Orthorhombic HfNbW2Mo2 from first principles

HfNbW2Mo2 was built from HfZrW2Mo2 (Imm2; itself made from ZrW2 by substitution) by replacing Zr by Nb.

Structure relaxed by r2SCAN in the program VASP. Also run on that structure: all-electron WC (FLEUR). Relaxed separately: PBEsol (VASP) and the machine-learned potential PET-MAD-S 1.6.

Computing times, on virtual CPUs of a shared Intel Xeon server
Method | k-points | One run
r2SCAN (VASP) | 10×10×10 | not given
r2SCAN (GPAW) | 10×10×10 | 7.5 min on 8 CPUs
PBEsol (VASP) | 10×10×10 | not given
WC (FLEUR) | 10×10×10 | not given
MS2 (VASP) | 10×10×10 | not given
PET-MAD-S 1.6 | n/a | 1 s on 1 CPU
One run is the wall time to compute the 6-atom cell from scratch, at fixed geometry with those k-points, plus any analysis of its bands, orbitals and charges, which differs between methods.

The density of states is a broadened average over interpolated bands, and can be 20% or more from the value at the Fermi level itself.

The crystal is orthorhombic (Imm2). Its primitive cell in extended XYZ format, in Å:
6
Lattice="-2.6424 2.6701 3.7581 2.6424 -2.6701 3.7581 2.6424 2.6701 -3.7581" pbc="T T T"
Nb 0 0 7.516
Mo 1.32 2.67 -0.94
Mo 1.322 0 2.818
Hf 0 2.67 1.879
W 0 1.337 4.699
W 2.642 1.334 0.94

Property | r2SCAN | PBEsol | PET-MAD-S 1.6 | WC
Formation energy (eV/atom) | −0.059 | −0.044 | −0.062 | n/a
Volume per atom (Å³) | 17.68 | 17.33 | 17.56 | n/a
Bulk modulus (GPa) | n/a | n/a | 193 | n/a
Density of states at E_F (states/eV per atom) | 0.49 | 0.56 | n/a | 0.57

It has no band gap in r2SCAN, and the states at the Fermi level are mainly Mo d and W d.

At 0 K, PET-MAD-S 1.6 finds no imaginary vibration in a supercell of 48 atoms.